Relaxed structures: Sc2Sb

The outermost plane of Sc on both faces of a (101) film of Sc2Sb was replaced by Cu, Y or Lu. The film has 12 atoms in its cell. They relaxed, at the in-plane lattice that an earlier step gave it.

A (101) film of Sc2Sb, about 7 Å thick, relaxed in PBEsol:
12
Lattice="8.8013 0 0 0 4.1636 0 0 0 19.6399" pbc="T T F"
Sc 6.802 0 7.035
Sc 1.402 0 7.098
Sb 4.025 0 7.856
Sb 8.566 2.082 7.926
Sc 5.782 2.082 8.937
Sc 2.38 2.082 9.547
Sc 8.325 0 10.093
Sc 4.924 0 10.703
Sb 2.14 0 11.714
Sb 6.681 2.082 11.784
Sc 0.502 2.082 12.542
Sc 3.903 2.082 12.605

A (101) film of Sc2Sb, about 7 Å thick, with Cu for the outermost Sc, relaxed in PBEsol:
12
Lattice="8.8013 0 0 0 4.1636 0 0 0 18.5707" pbc="T T F"
Cu 7.151 0 7.282
Cu 1.41 0 7.428
Sb 8.702 2.082 7.37
Sb 4.011 0 7.488
Sc 5.83 2.082 8.14
Sc 2.446 2.082 8.893
Sc 8.259 0 9.678
Sc 4.875 0 10.431
Cu 0.495 2.082 11.142
Sb 6.695 2.082 11.083
Sb 2.004 0 11.201
Cu 3.554 2.082 11.288

A (101) film of Sc2Sb, about 7 Å thick, with Y for the outermost Sc, relaxed in PBEsol:
12
Lattice="8.8013 0 0 0 4.1636 0 0 0 18.5707" pbc="T T F"
Y 1.449 0 6.05
Y 6.858 0 6.116
Sb 4.012 0 7.396
Sb 8.711 2.082 7.522
Sc 5.857 2.082 8.345
Sc 2.488 2.082 9.003
Sc 8.218 0 9.568
Sc 4.848 0 10.226
Sb 1.995 0 11.049
Sb 6.693 2.082 11.174
Y 0.455 2.082 12.521
Y 3.847 2.082 12.454

A (101) film of Sc2Sb, about 7 Å thick, with Lu for the outermost Sc, relaxed in PBEsol:
12
Lattice="8.8013 0 0 0 4.1636 0 0 0 18.5707" pbc="T T F"
Lu 1.422 0 6.087
Lu 6.873 0 6.198
Sb 3.985 0 7.391
Sb 8.76 2.082 7.543
Sc 5.855 2.082 8.321
Sc 2.517 2.082 9.022
Sc 8.189 0 9.548
Sc 4.85 0 10.25
Sb 1.946 0 11.027
Sb 6.72 2.082 11.179
Lu 3.832 2.082 12.372
Lu 0.482 2.082 12.483
